Monoclinic BaSrTiSeS3 from first principles

This crystal was derived from BaSrTiS4 (P21/m) by replacing 25% of the S by Se in an ordered pattern.

The DFT code relaxed the cell in HSE06, with the DFT code's soft PAW datasets, plane waves to 420 eV, Gaussian smearing of 0.02 eV, and energies, forces and stresses corrected to twice the k-points along each axis by r2SCAN's change. A copy was also relaxed with r2SCAN and the machine-learned potential MACE-MPA-0.

Computing times, on virtual CPUs of a shared AMD EPYC server
Method | k-points | One run
HSE06 | 3×3×2 | 79 s on 2 CPUs
r2SCAN | 4×4×3 | 1.7 min on 1 CPU
MACE-MPA-0 | n/a | under 1 s on 1 CPU
One run is the wall time to compute the 14-atom cell from scratch, at fixed geometry with those k-points, plus any analysis of its bands, orbitals and charges, which differs between methods. Semilocal runs correct the energies, forces and stresses of HSE06 for a coarse k-mesh, and a single run's time leaves them out.

The formation energy's elemental references include the S8 molecule. The HSE06 k-mesh is coarse, which can put its gap about 0.05 eV off.

The crystal is monoclinic (P21). Its primitive cell in extended XYZ format, in Å:
14
Lattice="6.9128 0 -0.0044 0 6.9448 0 -2.7198 0 8.2811" pbc="T T T"
S 6.102 5.475 0.54
S -1.909 2.003 7.737
S 4.645 5.231 5.331
S -0.452 1.759 2.945
S 1.528 3.421 6.301
S 2.665 6.894 1.975
Se 2.855 3.477 2.166
Se 1.338 0.004 6.11
Ti 2.84 5.193 6.68
Ti 1.353 1.721 1.597
Sr -0.649 5.037 7.868
Sr 4.842 1.565 0.408
Ba 0.329 5.154 3.514
Ba 3.864 1.681 4.763

At 0 K, HSE06 finds no imaginary vibration at the zone centre, though PBEsol in a DFT program finds it unstable, with imaginary vibration at the zone centre (down to 32i cm⁻¹).

Band gap (eV): HSE06 gives 3.10, r2SCAN gives 2.44
Formation energy (eV/atom): HSE06 gives −1.962, r2SCAN gives −2.066, MACE-MPA-0 gives −1.772
Volume per atom (Å³): HSE06 gives 28.39, r2SCAN gives 28.36, MACE-MPA-0 gives 29.16
Bulk modulus (GPa): MACE-MPA-0 gives 29

In HSE06 the gap is nearly direct.